Relaxed structures: CsPbBr3

Films of CsPbBr3 with (100) faces were cut to different thicknesses. Each has the bulk's composition, and bare surfaces. Indices refer to the conventional cell of the ordered crystal (I4/mcm). The in-plane lattice was held at the bulk's, and all atoms relaxed.

CsPbBr3 (I4/mcm), relaxed in PBE (Quantum ESPRESSO):
{"group": "I4/mcm", "cell": {"a": 8.321, "c": 12.152}, "sites": [["Br", "4a", 0, 0, 0.25], ["Br", "8h", 0.1884, 0.3116, 0.5], ["Cs", "4b", 0, 0.5, 0.25], ["Pb", "4c", 0, 0, 0]]}

The (100) surface of CsPbBr3 (I4/mcm), 4.2 Å film, relaxed in PBE (Quantum ESPRESSO):
10
Lattice="12.1523 0 0 0 8.3217 0 0 0 16.1502" pbc="T T F"
Br 6.076 1.588 6.749
Br 0 6.734 6.749
Cs 3.038 0 8.075
Cs 9.114 0 8.075
Pb 0 4.161 8.075
Br 3.038 4.161 8.075
Pb 6.076 4.161 8.075
Br 9.114 4.161 8.075
Br 0 1.588 9.401
Br 6.076 6.734 9.401

The (100) surface of CsPbBr3 (I4/mcm), 8.3 Å film, relaxed in PBE (Quantum ESPRESSO):
20
Lattice="12.1523 0 0 0 8.3217 0 0 0 20.3126" pbc="T T F"
Br 6.076 1.341 6.607
Br 0 6.98 6.607
Pb 6.076 3.769 8.005
Pb 0 4.552 8.005
Br 3.038 4.161 8.147
Br 9.114 4.161 8.147
Cs 3.038 0 8.351
Cs 9.114 0 8.351
Br 0 1.702 9.802
Br 6.076 6.619 9.802
Br 6.076 2.458 10.511
Br 0 5.863 10.511
Cs 3.038 4.161 11.961
Cs 9.114 4.161 11.961
Br 3.038 0 12.166
Br 9.114 0 12.166
Pb 0 0.392 12.308
Pb 6.076 7.93 12.308
Br 0 2.82 13.706
Br 6.076 5.502 13.706

The (100) surface of CsPbBr3 (I4/mcm), 12.5 Å film, relaxed in PBE (Quantum ESPRESSO):
30
Lattice="12.1523 0 0 0 8.3217 0 0 0 24.4751" pbc="T T F"
Br 6.076 1.436 6.673
Br 0 6.886 6.673
Pb 6.076 3.89 8.068
Pb 0 4.432 8.068
Cs 3.038 0 8.3
Cs 9.114 0 8.3
Br 3.038 4.161 8.257
Br 9.114 4.161 8.257
Br 0 1.659 9.739
Br 6.076 6.662 9.739
Br 6.076 2.619 10.652
Br 0 5.703 10.652
Pb 0 0 12.238
Br 3.038 0 12.238
Pb 6.076 0 12.238
Br 9.114 0 12.238
Cs 3.038 4.161 12.238
Cs 9.114 4.161 12.238
Br 0 2.619 13.823
Br 6.076 5.703 13.823
Br 6.076 1.659 14.736
Br 0 6.662 14.736
Cs 3.038 0 16.175
Cs 9.114 0 16.175
Br 3.038 4.161 16.218
Br 9.114 4.161 16.218
Pb 0 3.89 16.407
Pb 6.076 4.432 16.407
Br 0 1.436 17.802
Br 6.076 6.886 17.802

The (100) surface of CsPbBr3 (I4/mcm), 16.6 Å film, relaxed in PBE (Quantum ESPRESSO):
40
Lattice="12.1523 0 0 0 8.3217 0 0 0 28.6375" pbc="T T F"
Br 6.076 1.41 6.642
Br 0 6.912 6.642
Pb 6.076 3.855 8.04
Pb 0 4.466 8.04
Br 3.038 4.161 8.231
Br 9.114 4.161 8.231
Cs 3.038 0 8.293
Cs 9.114 0 8.293
Br 0 1.659 9.714
Br 6.076 6.663 9.714
Br 6.076 2.588 10.602
Br 0 5.734 10.602
Br 3.038 0 12.228
Br 9.114 0 12.228
Pb 0 0.124 12.206
Cs 3.038 4.161 12.172
Cs 9.114 4.161 12.172
Pb 6.076 8.197 12.206
Br 0 2.605 13.793
Br 6.076 5.717 13.793
Br 6.076 1.556 14.845
Br 0 6.766 14.845
Pb 6.076 4.037 16.431
Br 3.038 4.161 16.41
Br 9.114 4.161 16.41
Pb 0 4.285 16.431
Cs 3.038 0 16.466
Cs 9.114 0 16.466
Br 0 1.573 18.035
Br 6.076 6.749 18.035
Br 6.076 2.502 18.923
Br 0 5.82 18.923
Cs 3.038 4.161 20.344
Cs 9.114 4.161 20.344
Br 3.038 0 20.407
Br 9.114 0 20.407
Pb 0 0.305 20.598
Pb 6.076 8.016 20.598
Br 0 2.751 21.995
Br 6.076 5.57 21.995
